Relaxed structures: WB4

In strained WB4, one W atom in 6 was replaced by Mo or Ta. All runs used one cell of 30 atoms, in which the atoms and the lattice normal to the strained plane relaxed.

WB4 (Immm), under +1.5% of biaxial strain in the (001) plane, relaxed in PBEsol:
{"group": "Immm", "cell": {"a": 3.002, "b": 5.026, "c": 5.753}, "sites": [["B", "8l", 0, 0.1917, 0.3448], ["W", "2a", 0, 0, 0]]}

Mo substituting for W in WB4 (Immm), under +1.5% of biaxial strain in the (001) plane, 1 in 6, relaxed in PBEsol:
{"group": "C2/m", "cell": {"a": 6.487, "b": 15.078, "c": 6.004, "beta": 117.56}, "sites": [["B", "8j", 0.1549, 0.1028, 0.8274], ["B", "8j", 0.155, 0.1027, 0.3275], ["B", "8j", 0.155, 0.2305, 0.3274], ["B", "8j", 0.1551, 0.4361, 0.3276], ["B", "8j", 0.1552, 0.2306, 0.8276], ["B", "8j", 0.1553, 0.4363, 0.8276], ["Mo", "2a", 0, 0, 0], ["W", "2c", 0, 0, 0.5], ["W", "4g", 0, 0.3335, 0], ["W", "4h", 0, 0.3334, 0.5]]}

Ta substituting for W in WB4 (Immm), under +1.5% of biaxial strain in the (001) plane, 1 in 6, relaxed in PBEsol:
{"group": "C2/m", "cell": {"a": 6.51, "b": 15.078, "c": 6.004, "beta": 117.45}, "sites": [["B", "8j", 0.1526, 0.4365, 0.8264], ["B", "8j", 0.1547, 0.2303, 0.3279], ["B", "8j", 0.1556, 0.1036, 0.8262], ["B", "8j", 0.1558, 0.1036, 0.3296], ["B", "8j", 0.1563, 0.231, 0.8277], ["B", "8j", 0.1574, 0.435, 0.3287], ["Ta", "2a", 0, 0, 0], ["W", "2c", 0, 0, 0.5], ["W", "4g", 0, 0.3326, 0], ["W", "4h", 0, 0.3331, 0.5]]}
